Relaxed structures: Ta4Ni

In Ta4Ni, every Ni atom was replaced by Rh or Ir. Each began in the structure of Ta4Ni, and the atoms and the lattice relaxed within its symmetry.

Ta4Ni (I4/m), relaxed in BEEF-vdW (VASP):
{"group": "I4/m", "cell": {"a": 7.165, "c": 3.319}, "sites": [["Ni", "2a", 0, 0, 0], ["Ta", "8h", 0.0924, 0.7051, 0.5]]}

Ta4Ni (I4/m), relaxed in HSEsol (our DFT code):
{"group": "I4/m", "cell": {"a": 7.064, "c": 3.273}, "sites": [["Ni", "2a", 0, 0, 0], ["Ta", "8h", 0.0929, 0.7046, 0.5]]}

Ta4Ni (I4/m), relaxed in vdW-DF2 (SIESTA):
{"group": "I4/m", "cell": {"a": 7.245, "c": 3.369}, "sites": [["Ni", "2a", 0, 0, 0], ["Ta", "8h", 0.0932, 0.7047, 0.5]]}

Ta4Rh (I4/m), relaxed in BEEF-vdW (VASP):
{"group": "I4/m", "cell": {"a": 7.228, "c": 3.34}, "sites": [["Rh", "2a", 0, 0, 0], ["Ta", "8h", 0.0982, 0.7011, 0.5]]}

Ta4Rh (I4/m), relaxed in HSE06 (our DFT code):
{"group": "I4/m", "cell": {"a": 7.169, "c": 3.318}, "sites": [["Rh", "2a", 0, 0, 0], ["Ta", "8h", 0.0979, 0.7017, 0.5]]}

Ta4Rh (I4/m), relaxed in HSEsol (our DFT code):
{"group": "I4/m", "cell": {"a": 7.118, "c": 3.293}, "sites": [["Rh", "2a", 0, 0, 0], ["Ta", "8h", 0.0983, 0.7017, 0.5]]}

Ta4Rh (I4/m), relaxed in vdW-DF2 (SIESTA):
{"group": "I4/m", "cell": {"a": 7.33, "c": 3.394}, "sites": [["Rh", "2a", 0, 0, 0], ["Ta", "8h", 0.0985, 0.7001, 0.5]]}

Ta4Ir (I4/m), relaxed in BEEF-vdW (VASP):
{"group": "I4/m", "cell": {"a": 7.22, "c": 3.347}, "sites": [["Ir", "2a", 0, 0, 0], ["Ta", "8h", 0.0989, 0.7018, 0.5]]}

Ta4Ir (I4/m), relaxed in HSEsol (our DFT code):
{"group": "I4/m", "cell": {"a": 7.123, "c": 3.296}, "sites": [["Ir", "2a", 0, 0, 0], ["Ta", "8h", 0.0991, 0.7022, 0.5]]}

Ta4Ir (I4/m), relaxed in vdW-DF2 (SIESTA):
{"group": "I4/m", "cell": {"a": 7.323, "c": 3.394}, "sites": [["Ir", "2a", 0, 0, 0], ["Ta", "8h", 0.0992, 0.7009, 0.5]]}
